Crystal record: CaAgGaAl2 (I4mm)

CaAgGaAl2 was derived from CaPtGaAl2 (I4mm) by replacing Pt by Ag.

How was it computed?
Structure relaxed by r2SCAN in our DFT code. Relaxed separately: the hybrid HSE06 (our DFT code).

Computing times, on virtual CPUs of a shared AMD EPYC server
Method | k-points | One run
r2SCAN (our DFT code) | 10×10×10 | 55 s on 1 CPU
SCAN+rVV10 (VASP) | 10×10×10 | not given
MS2 (GPAW) | 10×10×10 | not given
HSE06 (our DFT code) | 8×8×8 | 68 s on 4 CPUs
One run is the wall time to compute the 5-atom cell from scratch, at fixed geometry with those k-points, plus any analysis of its bands, orbitals and charges, which differs between methods.

The plasma energy is the unscreened one, from the bands' slopes on the Fermi surface, which was sampled on a fine grid of its own, and not on the k-mesh. It is not the plasmon's energy, which is shifted by transitions between bands. Among metals that have been measured, Drude fits to optical data mostly come within 10% of such values for simple and noble metals. They are up to about 40% lower for transition metals and their compounds, and lower still for strongly correlated ones. The mean over directions is a root mean square. The resistivity is only the part that phonons cause in a perfect, ordered crystal, by the Boltzmann equation with harmonic phonons and no thermal expansion. In tests, half of 74 compounds measured 1.1 to 2 times r2SCAN's value, or 1.2 to 2.1 times PBEsol's, in part from their defects. A quarter measured more, carbides often several times as much, and a few about a third less than was computed. The mean over directions is the inverse of the mean conductivity, and is near a polycrystal's value. HSE06 tends to make a metal's bands too wide and its moments too large, so a GGA is often nearer to measurement.

Where are the atoms?
The crystal is tetragonal (I4mm). Its primitive cell in fractional coordinates:
a, b, c = 4.139, 4.139, 6.516 Å; α, β, γ = 108.52°, 71.48°, 90°
Al 0.7443 0.7557 0.5114
Al 0.2443 0.2557 0.5114
Ca 0.0007 0.9993 0.9986
Ga 0.606 0.394 0.788
Ag 0.3843 0.6157 0.2313

What does the calculation predict?
Property | Method and value
Formation energy (eV/atom) | r2SCAN gives −0.393, HSE06 gives −0.367
Volume per atom (Å³) | r2SCAN gives 19.95, HSE06 gives 20.19
Resistivity from phonons at 300 K (mean over directions), in μΩ cm | r2SCAN gives 12.4
Drude plasma energy (mean over directions), in eV | r2SCAN gives 5.28

It has no band gap in r2SCAN. It has none in HSE06 either.

What is known of its stability?
At 0 K, r2SCAN finds no imaginary vibration in a supercell of 135 atoms.